Relaxed structures: SrCl2

Hydrostatic pressure was applied to SrCl2. The atoms and the lattice relaxed at each pressure.

SrCl2 (Fm-3m), at 0.5 GPa, relaxed in PBEsol (VASP):
{"group": "Fm-3m", "cell": {"a": 6.885}, "sites": [["Cl", "8c", 0.25, 0.25, 0.25], ["Sr", "4a", 0, 0, 0]]}

SrCl2 (Fm-3m), at 0.5 GPa, relaxed in optB88-vdW (CP2K):
{"group": "Fm-3m", "cell": {"a": 6.972}, "sites": [["Cl", "8c", 0.25, 0.25, 0.25], ["Sr", "4a", 0, 0, 0]]}

SrCl2 (Fm-3m), at 1 GPa, relaxed in PBEsol (VASP):
{"group": "Fm-3m", "cell": {"a": 6.857}, "sites": [["Cl", "8c", 0.25, 0.25, 0.25], ["Sr", "4a", 0, 0, 0]]}

SrCl2 (Fm-3m), at 1 GPa, relaxed in optB88-vdW (CP2K):
{"group": "Fm-3m", "cell": {"a": 6.945}, "sites": [["Cl", "8c", 0.25, 0.25, 0.25], ["Sr", "4a", 0, 0, 0]]}

SrCl2 (Fm-3m), at 1.5 GPa, relaxed in LDA (Quantum ESPRESSO):
{"group": "Fm-3m", "cell": {"a": 6.727}, "sites": [["Cl", "8c", 0.25, 0.25, 0.25], ["Sr", "4a", 0, 0, 0]]}

SrCl2 (Fm-3m), at 1.5 GPa, relaxed in optB88-vdW (CP2K):
{"group": "Fm-3m", "cell": {"a": 6.918}, "sites": [["Cl", "8c", 0.25, 0.25, 0.25], ["Sr", "4a", 0, 0, 0]]}
